Crystal record: Mn2IrAl (F-43m)

The starting structure is a calculated one from the Open Quantum Materials Database.

The geometry is from r2SCAN (our DFT code, 500 eV cutoff) under symmetry constraints. Single-point runs followed with PBEsol+SOC (VASP). Values from the machine-learned potential MACE-MPA-0 follow a separate relaxation.

Computing times, on virtual CPUs of a shared AMD EPYC server
Method | k-points | One run
r2SCAN (our DFT code) | 12×12×12 | 54 s on 1 CPU
r2SCAN (VASP) | 12×12×12 | not given
PBEsol+SOC (VASP) | 12×12×12 | not given
SCAN+rVV10 (VASP) | 12×12×12 | not given
r2SCAN+rVV10 (our DFT code) | 12×12×12 | 37 s on 1 CPU
HSE06 (our DFT code) | 11×11×11 | 36 s on 12 CPUs
MACE-MPA-0 | n/a | under 1 s on 1 CPU
PBEsol+DMFT (w2dynamics) | 10×10×10 | not given
One run is the wall time to compute the 4-atom cell from scratch, at fixed geometry with those k-points, plus any analysis of its bands, orbitals and charges, which differs between methods. DMFT's k-points and times are for primitive cells, which can have fewer atoms, and one run covers its bands and all the iterations of its loop.

r2SCAN tends to overstate a metal's moments. The formation energy's elemental references include antiferromagnetic fcc Mn. The density of states is a broadened average over interpolated bands, and can be 20% or more from the value at the Fermi level itself. Bulk Mn2IrAl was computed with parallel spins. At its relaxed geometry under PBEsol, one antiparallel start ends about 35 meV per magnetic atom higher, and no other order was tried. That test may not hold for r2SCAN, which finds much larger moments.

The crystal is cubic (F-43m). Its primitive cell in JSON:
{"lattice_angstrom": [[0.0, 3.0538, 3.0538], [3.0538, 0.0, 3.0538], [3.0538, 3.0538, 0.0]], "species": ["Al", "Mn", "Mn", "Ir"], "fractional": [[0.25, 0.25, 0.25], [0.0, 0.0, 0.0], [0.75, 0.75, 0.75], [0.5, 0.5, 0.5]]}

Property | Method and value
Formation energy (eV/atom) | r2SCAN gives −0.533, MACE-MPA-0 gives −0.380
Spin moment per atom (μB) | r2SCAN gives 2.00, PBEsol+SOC gives 1.74
Volume per atom (Å³) | r2SCAN gives 14.24, MACE-MPA-0 gives 13.31
Bulk modulus (GPa) | MACE-MPA-0 gives 151
Density of states at E_F (states/eV per atom) | r2SCAN gives 0.20, PBEsol+SOC gives 1.21

It has no band gap in r2SCAN, and the states at the Fermi level are mainly Mn d and Ir d. It has none in HSE06 either. Dynamical mean-field theory (PBEsol+DMFT in w2dynamics; U = 6 eV and J = 0.76 eV on Mn d) describes the paramagnet at 600 K. Such results depend on U and J. The paramagnet is a bad metal, in which d electrons of Mn scatter too strongly to form quasiparticles, so it has no mass enhancement. It has unscreened d moments of up to 3.6 μB.

At 0 K, PBEsol in our DFT code finds no imaginary vibration at the zone centre.